Relaxed structures: BaMgO2

In BaMgO2, a fraction x of the Mg atoms was replaced by Cd. Every composition used one cell of 12 atoms with 3 of these sites, and the atoms and the lattice relaxed.

BaMgO2 (P3121), relaxed in optPBE-vdW (VASP):
{"group": "P3_121", "cell": {"a": 5.947, "c": 6.796}, "sites": [["Ba", "3a", 0, 0.3441, "2/3"], ["Mg", "3b", 0, 0.4239, "1/6"], ["O", "6c", 0.1285, 0.7015, 0.9586]]}

BaMgO2 (P3121), relaxed in CAM-B3LYP (our DFT code):
{"group": "P3_121", "cell": {"a": 5.905, "c": 6.754}, "sites": [["Ba", "3a", 0, 0.3455, "2/3"], ["Mg", "3b", 0, 0.4269, "1/6"], ["O", "6c", 0.1337, 0.7047, 0.961]]}

Ba3Mg2CdO6 (C2), relaxed in PBEsol (our DFT code):
{"group": "C2", "cell": {"a": 10.435, "b": 5.841, "c": 6.866, "beta": 91.36}, "sites": [["Ba", "2a", 0, 0.6574, 0], ["Ba", "4c", 0.1729, 0.179, 0.3278], ["Cd", "2b", 0, 0.6039, 0.5], ["Mg", "4c", 0.2065, 0.2075, 0.841], ["O", "4c", 0.0529, 0.351, 0.7318], ["O", "4c", 0.168, 0.7287, 0.3707], ["O", "4c", 0.2115, 0.9031, 0.9552]]}

Ba3Mg2CdO6 (C2), relaxed in r2SCAN (our DFT code):
{"group": "C2", "cell": {"a": 10.523, "b": 5.865, "c": 6.903, "beta": 91.51}, "sites": [["Ba", "2a", 0, 0.658, 0], ["Ba", "4c", 0.1722, 0.1795, 0.3277], ["Cd", "2b", 0, 0.6035, 0.5], ["Mg", "4c", 0.2078, 0.2088, 0.8413], ["O", "4c", 0.0559, 0.3496, 0.7296], ["O", "4c", 0.1668, 0.7239, 0.3674], ["O", "4c", 0.2123, 0.9075, 0.9575]]}

Ba3Mg2CdO6 (C2), relaxed in optPBE-vdW (VASP):
{"group": "C2", "cell": {"a": 10.621, "b": 5.91, "c": 6.969, "beta": 91.61}, "sites": [["Ba", "2a", 0, 0.6586, 0], ["Ba", "4c", 0.172, 0.1796, 0.3274], ["Cd", "2b", 0, 0.6064, 0.5], ["Mg", "4c", 0.2071, 0.208, 0.8422], ["O", "4c", 0.0542, 0.3479, 0.733], ["O", "4c", 0.1686, 0.7268, 0.3682], ["O", "4c", 0.2116, 0.9052, 0.9558]]}

Ba3Mg2CdO6 (C2), relaxed in CAM-B3LYP (our DFT code):
{"group": "C2", "cell": {"a": 10.521, "b": 5.887, "c": 6.909, "beta": 91.49}, "sites": [["Ba", "2a", 0, 0.657, 0], ["Ba", "4c", 0.1726, 0.178, 0.3263], ["Cd", "2b", 0, 0.5974, 0.5], ["Mg", "4c", 0.2089, 0.2099, 0.8407], ["O", "4c", 0.0569, 0.3487, 0.7299], ["O", "4c", 0.1653, 0.7252, 0.3674], ["O", "4c", 0.2128, 0.911, 0.9589]]}

Ba3Mg2CdO6 (C2), relaxed in WC (SIESTA):
{"group": "C2", "cell": {"a": 10.481, "b": 5.873, "c": 6.906, "beta": 91.39}, "sites": [["Ba", "2a", 0, 0.6572, 0], ["Ba", "4c", 0.1737, 0.1787, 0.3275], ["Cd", "2b", 0, 0.6037, 0.5], ["Mg", "4c", 0.2057, 0.2068, 0.8408], ["O", "4c", 0.0523, 0.3514, 0.7312], ["O", "4c", 0.1679, 0.7297, 0.3703], ["O", "4c", 0.2112, 0.903, 0.9561]]}

Ba3MgCd2O6 (C2), relaxed in PBEsol (our DFT code):
{"group": "C2", "cell": {"a": 10.242, "b": 6.097, "c": 7.014, "beta": 91.29}, "sites": [["Ba", "2a", 0, 0.3531, 0], ["Ba", "4c", 0.1751, 0.8324, 0.6677], ["Cd", "4c", 0.1954, 0.8071, 0.1791], ["Mg", "2b", 0, 0.4068, 0.5], ["O", "4c", 0.044, 0.6116, 0.2913], ["O", "4c", 0.1539, 0.2488, 0.5939], ["O", "4c", 0.2068, 0.1201, 0.0518]]}

Ba3MgCd2O6 (C2), relaxed in r2SCAN (our DFT code):
{"group": "C2", "cell": {"a": 10.29, "b": 6.153, "c": 7.053, "beta": 91.47}, "sites": [["Ba", "2a", 0, 0.3523, 0], ["Ba", "4c", 0.1751, 0.8339, 0.6688], ["Cd", "4c", 0.1954, 0.8074, 0.1802], ["Mg", "2b", 0, 0.409, 0.5], ["O", "4c", 0.0457, 0.611, 0.2934], ["O", "4c", 0.1524, 0.2518, 0.5942], ["O", "4c", 0.2081, 0.1152, 0.0476]]}

Ba3MgCd2O6 (C2), relaxed in CAM-B3LYP (our DFT code):
{"group": "C2", "cell": {"a": 10.361, "b": 6.149, "c": 7.067, "beta": 91.39}, "sites": [["Ba", "2b", 0, 0.3518, 0.5], ["Ba", "4c", 0.1744, 0.8304, 0.162], ["Cd", "4c", 0.1989, 0.8022, 0.6757], ["Mg", "2a", 0, 0.4099, 0], ["O", "4c", 0.0482, 0.6142, 0.7955], ["O", "4c", 0.15, 0.2539, 0.0989], ["O", "4c", 0.2073, 0.1185, 0.556]]}

Ba3MgCd2O6 (C2), relaxed in WC (SIESTA):
{"group": "C2", "cell": {"a": 10.287, "b": 6.131, "c": 7.037, "beta": 91.32}, "sites": [["Ba", "2b", 0, 0.3535, 0.5], ["Ba", "4c", 0.1758, 0.8337, 0.1731], ["Cd", "4c", 0.195, 0.8088, 0.6823], ["Mg", "2a", 0, 0.4074, 0], ["O", "4c", 0.042, 0.6126, 0.7898], ["O", "4c", 0.1548, 0.2484, 0.091], ["O", "4c", 0.206, 0.1161, 0.545]]}

BaCdO2 (P3121), relaxed in HSE06 (our DFT code):
{"group": "P3_121", "cell": {"a": 6.144, "c": 7.187}, "sites": [["Ba", "3a", 0, 0.351, "2/3"], ["Cd", "3b", 0, 0.3914, "1/6"], ["O", "6c", 0.0739, 0.6655, 0.9377]]}

BaCdO2 (P3121), relaxed in optPBE-vdW (VASP):
{"group": "P3_121", "cell": {"a": 6.221, "c": 7.273}, "sites": [["Ba", "3a", 0, 0.3503, "2/3"], ["Cd", "3b", 0, 0.3851, "1/6"], ["O", "6c", 0.0692, 0.662, 0.9366]]}

BaCdO2 (P3121), relaxed in CAM-B3LYP (our DFT code):
{"group": "P3_121", "cell": {"a": 6.166, "c": 7.202}, "sites": [["Ba", "3a", 0, 0.3502, "2/3"], ["Cd", "3b", 0, 0.3931, "1/6"], ["O", "6c", 0.0773, 0.6678, 0.9387]]}

BaCdO2 (P3121), relaxed in WC (SIESTA):
{"group": "P3_121", "cell": {"a": 6.13, "c": 7.156}, "sites": [["Ba", "3a", 0, 0.3517, "2/3"], ["Cd", "3b", 0, 0.3884, "1/6"], ["O", "6c", 0.0715, 0.6643, 0.9384]]}
